Ga4N3F3 (Cm)

The starting structure is that of Al2O3 (R3m), with Al replaced by Ga and O replaced by equal parts of N and F in one ordered arrangement.

Structure relaxed by r2SCAN in the program VASP. Relaxed separately: the machine-learned potential SevenNet-l3i5+D3(BJ).

Computing times, on virtual CPUs of a shared Intel Xeon server
Method | k-points | One run
r2SCAN (VASP) | 7×4×7 | 6.5 min on 2 CPUs
revTPSS (VASP) | 7×4×7 | 9.6 min on 2 CPUs
PBE0 (VASP) | 4×2×4 | 5.5 min on 12 CPUs
SevenNet-l3i5+D3(BJ) | n/a | under 1 s on 1 CPU
One run is the wall time to compute the 10-atom cell from scratch, at fixed geometry with those k-points, plus any analysis of its bands, orbitals and charges, which differs between methods.

Method | Formation energy (eV/atom) | Bulk modulus (GPa)
r2SCAN | −1.269 | n/a
SevenNet-l3i5+D3(BJ) | −1.167 | 114

At 0 K, SevenNet-l3i5+D3(BJ) finds no imaginary vibration in a supercell of 20 atoms.

The crystal is monoclinic (Cm). Its primitive cell in POSCAR format:
Ga4N3F3
1.0
0 3.192 0
-0.8989 0 5.6201
6.2279 -1.596 -0.0854
N F Ga
3 3 4
Direct
0.4138 0.4732 0.8275
0.6688 0.236 0.3375
0.9731 0.0087 0.9461
0.2841 0.9972 0.5683
0.1149 0.701 0.2298
0.7663 0.6635 0.5326
0.254 0.3456 0.5079
0.4949 0.1849 0.9899
0.684 0.909 0.3681
0.9371 0.6778 0.8742